Tetragonal WPd2Pt from first principles

This crystal was built from WPd3 (I4/mmm) by replacing 33.3% of the Pd by Pt in an ordered pattern.

Method
We optimised the atoms and lattice with plane-wave r2SCAN in VASP, keeping the symmetry. We then ran SCAN (GPAW) on the result. For comparison we relaxed it with PBEsol (VASP) and the machine-learned potential MACE-MPA-0.

Computing times, on virtual CPUs of a shared AMD EPYC server
Method | k-points | One run
r2SCAN (VASP) | 12×12×12 | not given
r2SCAN (GPAW) | 12×12×12 | 11 min on 8 CPUs
PBEsol (VASP) | 12×12×12 | not given
MS-B86bl (VASP) | 12×12×12 | not given
SCAN (GPAW) | 12×12×12 | 36 min on 4 CPUs
MACE-MPA-0 | n/a | under 1 s on 1 CPU
PBEsol+DMFT (w2dynamics) | 16×16×16 | not given
One run is the wall time to compute the 4-atom cell from scratch, at fixed geometry with those k-points, plus any analysis of its bands, orbitals and charges, which differs between methods. DMFT's k-points and times are for primitive cells, which can have fewer atoms, and one run covers its bands and all the iterations of its loop.

The Fermi velocity is from interpolated bands, which at times puts it 10 to 20% too low. The density of states is a broadened average over interpolated bands, and can be 20% or more from the value at the Fermi level itself.

Structure
The crystal is tetragonal (I4/mmm). Its primitive cell in POSCAR format:
WPd2Pt
1.0
1.9184 1.9203 4.0717
-1.9184 -1.9203 4.0717
1.9203 -1.9184 -4.0717
Pt Pd W
1 2 1
Direct
0.5 0.5 0
0.75 0.25 0.5
0.25 0.75 0.5
0 0 0

Stability
At 0 K, MACE-MPA-0 finds no imaginary vibration in a supercell of 32 atoms.

Properties
Property | r2SCAN | PBEsol | MACE-MPA-0 | SCAN
Formation energy (eV/atom) | −0.107 | −0.159 | −0.113 | n/a
Volume per atom (Å³) | 15.00 | 14.70 | 15.30 | n/a
Bulk modulus (GPa) | n/a | n/a | 247 | n/a
Density of states at E_F (states/eV per atom) | 0.52 | 0.58 | n/a | 0.46
Mean Fermi velocity (10⁵ m/s) | 5.1 | 4.7 | n/a | 5.7

It has no band gap in r2SCAN, and the states at the Fermi level are mainly W d and Pd d. Dynamical mean-field theory (PBEsol+DMFT in w2dynamics; U = 5.1 eV and J = 0.7 eV on Pd d) describes the paramagnet at 600 K. Such results depend on U and J. The paramagnet is a Fermi liquid. It has a mass enhancement of 1.0 and no large unscreened d moment.